Orthorhombic Sr2ZrSnO6 from first principles

Sr2ZrSnO6 was modelled from Sr2ZrTiO6 (Cm; itself made from BaTiO3 by substitution) by replacing Ti by Sn.

VASP relaxed the cell in PBEsol, with PBE PAW potentials (O, Sr_sv, Zr_sv, Sn_d), a 520 eV cutoff, Gaussian smearing of 0.1 eV. A copy was also relaxed with the machine-learned potential MACE-MPA-0.

Computing times, on virtual CPUs of a shared server
Method | k-points | One run
PBEsol (VASP) | 8×8×4 | 2.4 min on 2 CPUs
MACE-MPA-0 | n/a | under 1 s on 1 CPU
One run is the wall time to compute the 10-atom cell from scratch, at fixed geometry with those k-points, plus any analysis of its bands, orbitals and charges, which differs between methods.

A machine-learned potential finds that this structure, once disturbed, distorts and gains at least 43 meV per atom.

Property | Method and value
Band gap (eV) | PBEsol gives 2.63
Formation energy (eV/atom) | PBEsol gives −2.845, MACE-MPA-0 gives −2.846
Volume per atom (Å³) | PBEsol gives 13.79, MACE-MPA-0 gives 14.34
Bulk modulus (GPa) | MACE-MPA-0 gives 134
Harmonic-mean electron mass (m_e) | PBEsol gives 0.322

In PBEsol the gap is indirect; the valence edge is mainly O p; the conduction edge is mainly Sn s and O s.

At 0 K, MACE-MPA-0 finds it unstable, with imaginary vibration in a supercell of 40 atoms (down to 170i cm⁻¹).

data_Sr2ZrSnO6
_symmetry_space_group_name_H-M 'Amm2'
_symmetry_Int_Tables_number 38
_cell_length_a 8.155
_cell_length_b 5.813
_cell_length_c 5.817
_cell_angle_alpha 90
_cell_angle_beta 90
_cell_angle_gamma 90
loop_
_atom_site_label
_atom_site_fract_x
_atom_site_fract_y
_atom_site_fract_z
O1 0 0.2576 0.2664
O2 0.2526 0 0.5094
O3 0.5 0.2525 0.2572
Sn1 0.5 0 0.503
Sr1 0.2543 0 0.9923
Zr1 0 0 0.5044

Zr has 6 O at 2.04 to 2.08 Å; Sn has 6 O at 2.02 to 2.06 Å.